Relaxed structures: Ga2PSb

In Ga2PSb, one P atom in 8 was replaced by Si or Ge. All runs used one cell of 32 atoms, in which the atoms and the lattice relaxed.

Si substituting for P in Ga2PSb (P-4m2), 1 in 8, relaxed in PBE (VASP):
{"group": "I-42m", "cell": {"a": 11.692, "c": 11.81}, "sites": [["Ga", "8i", 0.124, 0.124, 0.1123], ["Ga", "8i", 0.1257, 0.1257, 0.6092], ["Ga", "16j", 0.1247, 0.3747, 0.3888], ["P", "2a", 0, 0, 0], ["P", "4c", 0, 0.5, 0], ["P", "8i", 0.2485, 0.2485, 0.001], ["Sb", "16j", 0.0015, 0.2501, 0.7499], ["Si", "2b", 0, 0, 0.5]]}

Ge substituting for P in Ga2PSb (P-4m2), 1 in 8, relaxed in PBE (VASP):
{"group": "I-42m", "cell": {"a": 11.714, "c": 11.819}, "sites": [["Ga", "8i", 0.1236, 0.1236, 0.1125], ["Ga", "8i", 0.128, 0.128, 0.6107], ["Ga", "16j", 0.1246, 0.3751, 0.389], ["Ge", "2b", 0, 0, 0.5], ["P", "2a", 0, 0, 0], ["P", "4c", 0, 0.5, 0], ["P", "8i", 0.2476, 0.2476, 0.0008], ["Sb", "16j", 0.0012, 0.2505, 0.7501]]}
